Relaxed structures: CrMnPt6

Biaxial strain was applied to CrMnPt6 in the (110) plane. Positive strain is tensile. The atoms and the rest of the lattice relaxed, so that the only stress is the imposed one.

CrMnPt6 (P4/mmm), spin-polarized, relaxed in r2SCAN (VASP):
{"group": "P4/mmm", "cell": {"a": 3.909, "c": 7.8}, "sites": [["Cr", "1a", 0, 0, 0], ["Mn", "1b", 0, 0, 0.5], ["Pt", "1c", 0.5, 0.5, 0], ["Pt", "1d", 0.5, 0.5, 0.5], ["Pt", "4i", 0, 0.5, 0.2482]]}

CrMnPt6 (P4/mmm), -2% biaxial strain in the (110) plane, spin-polarized, relaxed in r2SCAN (VASP):
{"group": "Cmmm", "cell": {"a": 5.418, "b": 5.652, "c": 7.644}, "sites": [["Cr", "2a", 0, 0, 0], ["Mn", "2d", 0, 0, 0.5], ["Pt", "2b", 0, 0.5, 0], ["Pt", "2c", 0, 0.5, 0.5], ["Pt", "8m", 0.25, 0.25, 0.2481]]}

CrMnPt6 (P4/mmm), -2% biaxial strain in the (110) plane, spin-polarized, relaxed in PBEsol (VASP):
{"group": "Cmmm", "cell": {"a": 5.361, "b": 5.591, "c": 7.564}, "sites": [["Cr", "2a", 0, 0, 0], ["Mn", "2d", 0, 0, 0.5], ["Pt", "2b", 0, 0.5, 0], ["Pt", "2c", 0, 0.5, 0.5], ["Pt", "8m", 0.25, 0.25, 0.2479]]}

CrMnPt6 (P4/mmm), -1% biaxial strain in the (110) plane, spin-polarized, relaxed in r2SCAN (VASP):
{"group": "Cmmm", "cell": {"a": 5.473, "b": 5.586, "c": 7.722}, "sites": [["Cr", "2a", 0, 0, 0], ["Mn", "2d", 0, 0, 0.5], ["Pt", "2b", 0, 0.5, 0], ["Pt", "2c", 0, 0.5, 0.5], ["Pt", "8m", 0.25, 0.25, 0.2482]]}

CrMnPt6 (P4/mmm), -1% biaxial strain in the (110) plane, spin-polarized, relaxed in PBEsol (VASP):
{"group": "Cmmm", "cell": {"a": 5.415, "b": 5.524, "c": 7.642}, "sites": [["Cr", "2a", 0, 0, 0], ["Mn", "2d", 0, 0, 0.5], ["Pt", "2b", 0, 0.5, 0], ["Pt", "2c", 0, 0.5, 0.5], ["Pt", "8m", 0.25, 0.25, 0.2478]]}

CrMnPt6 (P4/mmm), +1% biaxial strain in the (110) plane, spin-polarized, relaxed in r2SCAN (VASP):
{"group": "Cmmm", "cell": {"a": 5.48, "b": 5.584, "c": 7.878}, "sites": [["Cr", "2a", 0, 0, 0], ["Mn", "2d", 0, 0, 0.5], ["Pt", "2b", 0, 0.5, 0], ["Pt", "2c", 0, 0.5, 0.5], ["Pt", "8m", 0.25, 0.25, 0.2482]]}

CrMnPt6 (P4/mmm), +1% biaxial strain in the (110) plane, spin-polarized, relaxed in PBEsol (VASP):
{"group": "Cmmm", "cell": {"a": 5.426, "b": 5.525, "c": 7.796}, "sites": [["Cr", "2a", 0, 0, 0], ["Mn", "2d", 0, 0, 0.5], ["Pt", "2b", 0, 0.5, 0], ["Pt", "2c", 0, 0.5, 0.5], ["Pt", "8m", 0.25, 0.25, 0.2475]]}

CrMnPt6 (P4/mmm), +2% biaxial strain in the (110) plane, spin-polarized, relaxed in r2SCAN (VASP):
{"group": "Cmmm", "cell": {"a": 5.442, "b": 5.639, "c": 7.956}, "sites": [["Cr", "2a", 0, 0, 0], ["Mn", "2d", 0, 0, 0.5], ["Pt", "2b", 0, 0.5, 0], ["Pt", "2c", 0, 0.5, 0.5], ["Pt", "8m", 0.25, 0.25, 0.2481]]}

CrMnPt6 (P4/mmm), +2% biaxial strain in the (110) plane, spin-polarized, relaxed in PBEsol (VASP):
{"group": "Cmmm", "cell": {"a": 5.388, "b": 5.579, "c": 7.873}, "sites": [["Cr", "2a", 0, 0, 0], ["Mn", "2d", 0, 0, 0.5], ["Pt", "2b", 0, 0.5, 0], ["Pt", "2c", 0, 0.5, 0.5], ["Pt", "8m", 0.25, 0.25, 0.2472]]}

CrMnPt6 (P4/mmm), +2% biaxial strain in the (110) plane, other dimensions held, spin-polarized, relaxed in r2SCAN (VASP):
{"group": "Cmmm", "cell": {"a": 5.528, "b": 5.639, "c": 7.956}, "sites": [["Cr", "2a", 0, 0, 0], ["Mn", "2d", 0, 0, 0.5], ["Pt", "2b", 0, 0.5, 0], ["Pt", "2c", 0, 0.5, 0.5], ["Pt", "8m", 0.25, 0.25, 0.2481]]}

CrMnPt6 (P4/mmm), +2% biaxial strain in the (110) plane, other dimensions held, spin-polarized, relaxed in PBEsol (VASP):
{"group": "Cmmm", "cell": {"a": 5.47, "b": 5.579, "c": 7.873}, "sites": [["Cr", "2a", 0, 0, 0], ["Mn", "2d", 0, 0, 0.5], ["Pt", "2b", 0, 0.5, 0], ["Pt", "2c", 0, 0.5, 0.5], ["Pt", "8m", 0.25, 0.25, 0.2472]]}
